Relaxed structures: CaHfPb2O6

In CaHfPb2O6, every Ca atom was replaced by Mg, Sr or Ba. Each began in the structure of CaHfPb2O6, and the atoms and the lattice relaxed within its symmetry.

CaHfPb2O6 (F-43m), unstable to distortion according to a learned potential, relaxed in PBEsol (GPAW):
{"group": "F-43m", "cell": {"a": 8.299}, "sites": [["Ca", "4c", 0.25, 0.25, 0.25], ["Hf", "4b", 0, 0, 0.5], ["O", "24f", 0, 0, 0.2539], ["Pb", "4a", 0, 0, 0], ["Pb", "4d", 0.25, 0.25, 0.75]]}

CaHfPb2O6 (F-43m), unstable to distortion according to a learned potential, relaxed in r2SCAN (VASP):
{"group": "F-43m", "cell": {"a": 8.305}, "sites": [["Ca", "4c", 0.25, 0.25, 0.25], ["Hf", "4b", 0, 0, 0.5], ["O", "24f", 0, 0, 0.2548], ["Pb", "4a", 0, 0, 0], ["Pb", "4d", 0.25, 0.25, 0.75]]}

CaHfPb2O6 (F-43m), unstable to distortion according to a learned potential, relaxed in GAM (VASP):
{"group": "F-43m", "cell": {"a": 8.415}, "sites": [["Ca", "4c", 0.25, 0.25, 0.25], ["Hf", "4b", 0, 0, 0.5], ["O", "24f", 0, 0, 0.2555], ["Pb", "4a", 0, 0, 0], ["Pb", "4d", 0.25, 0.25, 0.75]]}

CaHfPb2O6 (F-43m), unstable to distortion according to a learned potential, relaxed in AM05 (Quantum ESPRESSO):
{"group": "F-43m", "cell": {"a": 8.314}, "sites": [["Ca", "4c", 0.25, 0.25, 0.25], ["Hf", "4b", 0, 0, 0.5], ["O", "24f", 0, 0, 0.2551], ["Pb", "4a", 0, 0, 0], ["Pb", "4d", 0.25, 0.25, 0.75]]}

CaHfPb2O6 (F-43m), unstable to distortion according to a learned potential, relaxed in r2SCAN+rVV10 (our DFT code):
{"group": "F-43m", "cell": {"a": 8.289}, "sites": [["Ca", "4c", 0.25, 0.25, 0.25], ["Hf", "4b", 0, 0, 0.5], ["O", "24f", 0, 0, 0.2541], ["Pb", "4a", 0, 0, 0], ["Pb", "4d", 0.25, 0.25, 0.75]]}

MgHfPb2O6 (F-43m), unstable to distortion according to a learned potential, relaxed in PBEsol (GPAW):
{"group": "F-43m", "cell": {"a": 8.273}, "sites": [["Hf", "4b", 0, 0, 0.5], ["Mg", "4c", 0.25, 0.25, 0.25], ["O", "24f", 0, 0, 0.2536], ["Pb", "4a", 0, 0, 0], ["Pb", "4d", 0.25, 0.25, 0.75]]}

MgHfPb2O6 (F-43m), unstable to distortion according to a learned potential, relaxed in r2SCAN (VASP):
{"group": "F-43m", "cell": {"a": 8.275}, "sites": [["Hf", "4b", 0, 0, 0.5], ["Mg", "4c", 0.25, 0.25, 0.25], ["O", "24f", 0, 0, 0.2545], ["Pb", "4a", 0, 0, 0], ["Pb", "4d", 0.25, 0.25, 0.75]]}

MgHfPb2O6 (F-43m), unstable to distortion according to a learned potential, relaxed in GAM (VASP):
{"group": "F-43m", "cell": {"a": 8.384}, "sites": [["Hf", "4b", 0, 0, 0.5], ["Mg", "4c", 0.25, 0.25, 0.25], ["O", "24f", 0, 0, 0.2551], ["Pb", "4a", 0, 0, 0], ["Pb", "4d", 0.25, 0.25, 0.75]]}

MgHfPb2O6 (F-43m), unstable to distortion according to a learned potential, relaxed in AM05 (Quantum ESPRESSO):
{"group": "F-43m", "cell": {"a": 8.287}, "sites": [["Hf", "4b", 0, 0, 0.5], ["Mg", "4c", 0.25, 0.25, 0.25], ["O", "24f", 0, 0, 0.2548], ["Pb", "4a", 0, 0, 0], ["Pb", "4d", 0.25, 0.25, 0.75]]}

MgHfPb2O6 (F-43m), unstable to distortion according to a learned potential, relaxed in r2SCAN+rVV10 (our DFT code):
{"group": "F-43m", "cell": {"a": 8.264}, "sites": [["Hf", "4b", 0, 0, 0.5], ["Mg", "4c", 0.25, 0.25, 0.25], ["O", "24f", 0, 0, 0.2538], ["Pb", "4a", 0, 0, 0], ["Pb", "4d", 0.25, 0.25, 0.75]]}

SrHfPb2O6 (F-43m), unstable to distortion according to a learned potential, relaxed in PBEsol (GPAW):
{"group": "F-43m", "cell": {"a": 8.331}, "sites": [["Hf", "4b", 0, 0, 0.5], ["O", "24f", 0, 0, 0.2541], ["Pb", "4a", 0, 0, 0], ["Pb", "4d", 0.25, 0.25, 0.75], ["Sr", "4c", 0.25, 0.25, 0.25]]}

SrHfPb2O6 (F-43m), unstable to distortion according to a learned potential, relaxed in r2SCAN (VASP):
{"group": "F-43m", "cell": {"a": 8.34}, "sites": [["Hf", "4b", 0, 0, 0.5], ["O", "24f", 0, 0, 0.255], ["Pb", "4a", 0, 0, 0], ["Pb", "4d", 0.25, 0.25, 0.75], ["Sr", "4c", 0.25, 0.25, 0.25]]}

SrHfPb2O6 (F-43m), unstable to distortion according to a learned potential, relaxed in GAM (VASP):
{"group": "F-43m", "cell": {"a": 8.455}, "sites": [["Hf", "4b", 0, 0, 0.5], ["O", "24f", 0, 0, 0.2557], ["Pb", "4a", 0, 0, 0], ["Pb", "4d", 0.25, 0.25, 0.75], ["Sr", "4c", 0.25, 0.25, 0.25]]}

SrHfPb2O6 (F-43m), unstable to distortion according to a learned potential, relaxed in AM05 (Quantum ESPRESSO):
{"group": "F-43m", "cell": {"a": 8.346}, "sites": [["Hf", "4b", 0, 0, 0.5], ["O", "24f", 0, 0, 0.2553], ["Pb", "4a", 0, 0, 0], ["Pb", "4d", 0.25, 0.25, 0.75], ["Sr", "4c", 0.25, 0.25, 0.25]]}

SrHfPb2O6 (F-43m), unstable to distortion according to a learned potential, relaxed in r2SCAN+rVV10 (our DFT code):
{"group": "F-43m", "cell": {"a": 8.322}, "sites": [["Hf", "4b", 0, 0, 0.5], ["O", "24f", 0, 0, 0.2543], ["Pb", "4a", 0, 0, 0], ["Pb", "4d", 0.25, 0.25, 0.75], ["Sr", "4c", 0.25, 0.25, 0.25]]}

BaHfPb2O6 (F-43m), unstable to distortion according to a learned potential, relaxed in PBEsol (GPAW):
{"group": "F-43m", "cell": {"a": 8.385}, "sites": [["Ba", "4c", 0.25, 0.25, 0.25], ["Hf", "4b", 0, 0, 0.5], ["O", "24f", 0, 0, 0.2545], ["Pb", "4a", 0, 0, 0], ["Pb", "4d", 0.25, 0.25, 0.75]]}

BaHfPb2O6 (F-43m), unstable to distortion according to a learned potential, relaxed in r2SCAN (VASP):
{"group": "F-43m", "cell": {"a": 8.398}, "sites": [["Ba", "4c", 0.25, 0.25, 0.25], ["Hf", "4b", 0, 0, 0.5], ["O", "24f", 0, 0, 0.2554], ["Pb", "4a", 0, 0, 0], ["Pb", "4d", 0.25, 0.25, 0.75]]}

BaHfPb2O6 (F-43m), unstable to distortion according to a learned potential, relaxed in GAM (VASP):
{"group": "F-43m", "cell": {"a": 8.522}, "sites": [["Ba", "4c", 0.25, 0.25, 0.25], ["Hf", "4b", 0, 0, 0.5], ["O", "24f", 0, 0, 0.2562], ["Pb", "4a", 0, 0, 0], ["Pb", "4d", 0.25, 0.25, 0.75]]}

BaHfPb2O6 (F-43m), unstable to distortion according to a learned potential, relaxed in AM05 (Quantum ESPRESSO):
{"group": "F-43m", "cell": {"a": 8.402}, "sites": [["Ba", "4c", 0.25, 0.25, 0.25], ["Hf", "4b", 0, 0, 0.5], ["O", "24f", 0, 0, 0.2557], ["Pb", "4a", 0, 0, 0], ["Pb", "4d", 0.25, 0.25, 0.75]]}

BaHfPb2O6 (F-43m), unstable to distortion according to a learned potential, relaxed in r2SCAN+rVV10 (our DFT code):
{"group": "F-43m", "cell": {"a": 8.379}, "sites": [["Ba", "4c", 0.25, 0.25, 0.25], ["Hf", "4b", 0, 0, 0.5], ["O", "24f", 0, 0, 0.2546], ["Pb", "4a", 0, 0, 0], ["Pb", "4d", 0.25, 0.25, 0.75]]}

SrHfPb2O6 (F-43m), held on the lattice of CaHfPb2O6, relaxed in HSE06 (VASP):
{"group": "F-43m", "cell": {"a": 8.281}, "sites": [["Hf", "4b", 0, 0, 0.5], ["O", "24f", 0, 0, 0.2543], ["Pb", "4a", 0, 0, 0], ["Pb", "4d", 0.25, 0.25, 0.75], ["Sr", "4c", 0.25, 0.25, 0.25]]}

SrHfPb2O6 (F-43m), held on the lattice of CaHfPb2O6, relaxed in PBEsol (GPAW):
{"group": "F-43m", "cell": {"a": 8.299}, "sites": [["Hf", "4b", 0, 0, 0.5], ["O", "24f", 0, 0, 0.254], ["Pb", "4a", 0, 0, 0], ["Pb", "4d", 0.25, 0.25, 0.75], ["Sr", "4c", 0.25, 0.25, 0.25]]}

SrHfPb2O6 (F-43m), held on the lattice of CaHfPb2O6, relaxed in r2SCAN (VASP):
{"group": "F-43m", "cell": {"a": 8.305}, "sites": [["Hf", "4b", 0, 0, 0.5], ["O", "24f", 0, 0, 0.2549], ["Pb", "4a", 0, 0, 0], ["Pb", "4d", 0.25, 0.25, 0.75], ["Sr", "4c", 0.25, 0.25, 0.25]]}

SrHfPb2O6 (F-43m), held on the lattice of CaHfPb2O6, relaxed in GAM (VASP):
{"group": "F-43m", "cell": {"a": 8.415}, "sites": [["Hf", "4b", 0, 0, 0.5], ["O", "24f", 0, 0, 0.2555], ["Pb", "4a", 0, 0, 0], ["Pb", "4d", 0.25, 0.25, 0.75], ["Sr", "4c", 0.25, 0.25, 0.25]]}

SrHfPb2O6 (F-43m), held on the lattice of CaHfPb2O6, relaxed in AM05 (Quantum ESPRESSO):
{"group": "F-43m", "cell": {"a": 8.314}, "sites": [["Hf", "4b", 0, 0, 0.5], ["O", "24f", 0, 0, 0.2552], ["Pb", "4a", 0, 0, 0], ["Pb", "4d", 0.25, 0.25, 0.75], ["Sr", "4c", 0.25, 0.25, 0.25]]}

SrHfPb2O6 (F-43m), held on the lattice of CaHfPb2O6, relaxed in r2SCAN+rVV10 (our DFT code):
{"group": "F-43m", "cell": {"a": 8.289}, "sites": [["Hf", "4b", 0, 0, 0.5], ["O", "24f", 0, 0, 0.2542], ["Pb", "4a", 0, 0, 0], ["Pb", "4d", 0.25, 0.25, 0.75], ["Sr", "4c", 0.25, 0.25, 0.25]]}
